Relaxed structures: Mg2ZnO3

Hydrostatic pressure was applied to Mg2ZnO3. The atoms and the lattice relaxed at each pressure.

Mg2ZnO3 (Pmmm), relaxed in vdW-DF-C09 (SIESTA):
{"group": "Pmmm", "cell": {"a": 3.008, "b": 4.248, "c": 9.012}, "sites": [["Mg", "1c", 0, 0, 0.5], ["Mg", "1f", 0.5, 0.5, 0], ["Mg", "2q", 0, 0, 0.1673], ["O", "1b", 0.5, 0, 0], ["O", "1g", 0, 0.5, 0.5], ["O", "2r", 0, 0.5, 0.1631], ["O", "2s", 0.5, 0, 0.3333], ["Zn", "2t", 0.5, 0.5, 0.3318]]}

Mg2ZnO3 (Pmmm), at 1.5 GPa, relaxed in PBEsol (VASP):
{"group": "Pmmm", "cell": {"a": 2.987, "b": 4.217, "c": 8.952}, "sites": [["Mg", "1c", 0, 0, 0.5], ["Mg", "1f", 0.5, 0.5, 0], ["Mg", "2q", 0, 0, 0.1668], ["O", "1b", 0.5, 0, 0], ["O", "1g", 0, 0.5, 0.5], ["O", "2r", 0, 0.5, 0.1622], ["O", "2s", 0.5, 0, 0.3331], ["Zn", "2t", 0.5, 0.5, 0.3315]]}

Mg2ZnO3 (Pmmm), at 1.5 GPa, relaxed in vdW-DF-C09 (SIESTA):
{"group": "Pmmm", "cell": {"a": 2.998, "b": 4.235, "c": 8.985}, "sites": [["Mg", "1c", 0, 0, 0.5], ["Mg", "1f", 0.5, 0.5, 0], ["Mg", "2q", 0, 0, 0.1672], ["O", "1b", 0.5, 0, 0], ["O", "1g", 0, 0.5, 0.5], ["O", "2r", 0, 0.5, 0.163], ["O", "2s", 0.5, 0, 0.3333], ["Zn", "2t", 0.5, 0.5, 0.3318]]}

Mg2ZnO3 (Pmmm), at 3 GPa, relaxed in PBEsol (VASP):
{"group": "Pmmm", "cell": {"a": 2.979, "b": 4.205, "c": 8.927}, "sites": [["Mg", "1c", 0, 0, 0.5], ["Mg", "1f", 0.5, 0.5, 0], ["Mg", "2q", 0, 0, 0.1667], ["O", "1b", 0.5, 0, 0], ["O", "1g", 0, 0.5, 0.5], ["O", "2r", 0, 0.5, 0.1621], ["O", "2s", 0.5, 0, 0.3331], ["Zn", "2t", 0.5, 0.5, 0.3315]]}

Mg2ZnO3 (Pmmm), at 3 GPa, relaxed in vdW-DF-C09 (SIESTA):
{"group": "Pmmm", "cell": {"a": 2.989, "b": 4.224, "c": 8.958}, "sites": [["Mg", "1c", 0, 0, 0.5], ["Mg", "1f", 0.5, 0.5, 0], ["Mg", "2q", 0, 0, 0.1671], ["O", "1b", 0.5, 0, 0], ["O", "1g", 0, 0.5, 0.5], ["O", "2r", 0, 0.5, 0.163], ["O", "2s", 0.5, 0, 0.3333], ["Zn", "2t", 0.5, 0.5, 0.3319]]}

Mg2ZnO3 (Pmmm), at 4.5 GPa, relaxed in PBEsol (VASP):
{"group": "Pmmm", "cell": {"a": 2.971, "b": 4.194, "c": 8.903}, "sites": [["Mg", "1c", 0, 0, 0.5], ["Mg", "1f", 0.5, 0.5, 0], ["Mg", "2q", 0, 0, 0.1667], ["O", "1b", 0.5, 0, 0], ["O", "1g", 0, 0.5, 0.5], ["O", "2r", 0, 0.5, 0.162], ["O", "2s", 0.5, 0, 0.3331], ["Zn", "2t", 0.5, 0.5, 0.3315]]}

Mg2ZnO3 (Pmmm), at 4.5 GPa, relaxed in vdW-DF-C09 (SIESTA):
{"group": "Pmmm", "cell": {"a": 2.981, "b": 4.214, "c": 8.934}, "sites": [["Mg", "1c", 0, 0, 0.5], ["Mg", "1f", 0.5, 0.5, 0], ["Mg", "2q", 0, 0, 0.1671], ["O", "1b", 0.5, 0, 0], ["O", "1g", 0, 0.5, 0.5], ["O", "2r", 0, 0.5, 0.1629], ["O", "2s", 0.5, 0, 0.3333], ["Zn", "2t", 0.5, 0.5, 0.332]]}

Mg2ZnO3 (Pmmm), at 6 GPa, relaxed in PBEsol (VASP):
{"group": "Pmmm", "cell": {"a": 2.963, "b": 4.183, "c": 8.879}, "sites": [["Mg", "1c", 0, 0, 0.5], ["Mg", "1f", 0.5, 0.5, 0], ["Mg", "2q", 0, 0, 0.1667], ["O", "1b", 0.5, 0, 0], ["O", "1g", 0, 0.5, 0.5], ["O", "2r", 0, 0.5, 0.1619], ["O", "2s", 0.5, 0, 0.3331], ["Zn", "2t", 0.5, 0.5, 0.3314]]}

Mg2ZnO3 (Pmmm), at 6 GPa, relaxed in vdW-DF-C09 (SIESTA):
{"group": "Pmmm", "cell": {"a": 2.974, "b": 4.204, "c": 8.911}, "sites": [["Mg", "1c", 0, 0, 0.5], ["Mg", "1f", 0.5, 0.5, 0], ["Mg", "2q", 0, 0, 0.167], ["O", "1b", 0.5, 0, 0], ["O", "1g", 0, 0.5, 0.5], ["O", "2r", 0, 0.5, 0.1628], ["O", "2s", 0.5, 0, 0.3333], ["Zn", "2t", 0.5, 0.5, 0.332]]}
